Relaxed structures: Na2ZnGeO4

In Na2ZnGeO4, a fraction x of the Ge atoms was replaced by Sn. Every composition used one cell of 16 atoms with 2 of these sites, and the atoms and the lattice relaxed.

Na2ZnSnO4 (C2/m), relaxed in PBE (VASP):
{"group": "C2/m", "cell": {"a": 11.059, "b": 3.183, "c": 5.506, "beta": 99.82}, "sites": [["Na", "4i", 0.2465, 0, 0.236], ["O", "4i", 0.1015, 0, 0.8557], ["O", "4i", 0.107, 0.5, 0.3824], ["Sn", "2c", 0, 0, 0.5], ["Zn", "2b", 0, 0.5, 0]]}
